Crystal record: TiSiO4 (Imm2)

TiSiO4 was built from GeSiO4 (Imm2; itself made from SiO2 by substitution) by replacing Ge by Ti.

VASP relaxed the cell in r2SCAN, with PBE PAW potentials (O, Si, Ti_sv), a 520 eV cutoff, Gaussian smearing of 0.02 eV. That geometry also served for the hybrid HSEsol (VASP). A copy was also relaxed with PBEsol (GPAW) and TPSS (VASP).

Computing times, on virtual CPUs of a shared Intel Xeon server
Method | k-points | One run
r2SCAN (VASP) | 5×5×5 | not given
PBEsol (GPAW) | 5×5×5 | 4.6 min on 4 CPUs
TPSS (VASP) | 5×5×5 | not given
HSEsol (VASP) | 3×3×3 | not given
One run is the wall time to compute the 12-atom cell from scratch, at fixed geometry with those k-points, plus any analysis of its bands, orbitals and charges, which differs between methods.

Property | Method and value
Band gap (eV) | r2SCAN gives 4.41, HSEsol gives 5.57, PBEsol gives 3.96, TPSS gives 3.86
Formation energy (eV/atom) | r2SCAN gives −3.125, PBEsol gives −2.872, TPSS gives −2.926
Volume per atom (Å³) | r2SCAN gives 20.97, PBEsol gives 21.18, TPSS gives 21.51

In r2SCAN the gap is nearly direct; the valence edge is mainly O p; the conduction edge is mainly Ti d. The machine-learned potential MACE-MPA-0+D3(BJ) has no result, as it relaxes the crystal to another structure.

The crystal is orthorhombic (Imm2). Its primitive cell in fractional coordinates:
a, b, c = 7.264, 7.264, 7.264 Å; α, β, γ = 134.61°, 97.22°, 99.91°
O 0.5153 0.5149 0.5291
O 0.9858 0.5149 0.9996
O 0.9858 0.9862 0.4709
O 0.5153 0.9862 0.0004
O 0.7798 0.7798 0
O 0.1747 0.9899 0.1848
O 0.8051 0.9899 0.8152
O 0.2368 0.2368 0
Si 0.6543 0.8179 0.8363
Si 0.9816 0.8179 0.1637
Ti 0.0018 0.1827 0.8192
Ti 0.3635 0.1827 0.1808

Ti has 4 O at 1.80 to 1.81 Å; Si has 4 O at 1.61 to 1.62 Å.